Computed properties of SnPTe3 (P21/m)

SnPTe3 was modelled from SnAsTe3 (P21/m) by replacing As by P.

We optimised the atoms and lattice with plane-wave r2SCAN in VASP, keeping the symmetry. For comparison we relaxed it with PBEsol (GPAW) and the machine-learned potential PET-MAD-S 1.6.

Computing times, on virtual CPUs of a shared Intel Xeon server
Method | k-points | One run
r2SCAN (VASP) | 4×8×3 | not given
PBEsol (GPAW) | 4×8×3 | 3.1 min on 2 CPUs
TPSS (VASP) | 4×8×3 | not given
HSE06 (VASP) | 4×8×4 | not given
PET-MAD-S 1.6 | n/a | under 1 s on 1 CPU
One run is the wall time to compute the 10-atom cell from scratch, at fixed geometry with those k-points, plus any analysis of its bands, orbitals and charges, which differs between methods. HSE06 (VASP) takes its exact exchange from every second k-point along each axis.

The formation energy's elemental references include orthorhombic P. Optical values are for the mean permittivity over polarisations, from direct transitions, broadened by 0.1 eV or more, and lack excitons, local fields and phonons. They have a k-mesh of their own (6×12×4), which can leave them a few per cent off. Free electrons have Gaussian fillings of 0.2 eV here, and an assumed damping of 0.1 eV. In tests on known metals, the reflectance of orange or red light was typically 5 points off, but up to 30 in coloured ones such as copper and gold. In tests on known crystals, the index and extinction at 193 nm were typically 0.1 off, and at times 0.6.

The crystal is monoclinic (P21/m). Its primitive cell in JSON:
{"lattice_angstrom": [[7.6283, 0.0, -0.0249], [0.0, 4.028, 0.0], [-2.6335, 0.0, 10.1434]], "species": ["P", "P", "Sn", "Sn", "Te", "Te", "Te", "Te", "Te", "Te"], "fractional": [[0.394, 0.75, 0.8554], [0.606, 0.25, 0.1446], [0.2291, 0.75, 0.4958], [0.7709, 0.25, 0.5042], [0.513, 0.75, 0.3154], [0.487, 0.25, 0.6846], [0.7156, 0.75, 0.998], [0.2844, 0.25, 0.002], [0.9859, 0.75, 0.6807], [0.0141, 0.25, 0.3193]]}

At 0 K, PET-MAD-S 1.6 finds it unstable against strain.

Property | r2SCAN | PBEsol | PET-MAD-S 1.6
Formation energy (eV/atom) | 0.012 | −0.026 | −0.007
Volume per atom (Å³) | 31.14 | 28.86 | 30.98
Reflectance at 589 nm (%) | 52.1 | 59.6 | n/a
Refractive index at 589 nm | 3.77 | 4.14 | n/a
Extinction coefficient at 193 nm | 1.99 | 2.06 | n/a

It has no band gap in r2SCAN, and the states at the Fermi level are mainly Te p. It has none in HSE06 either.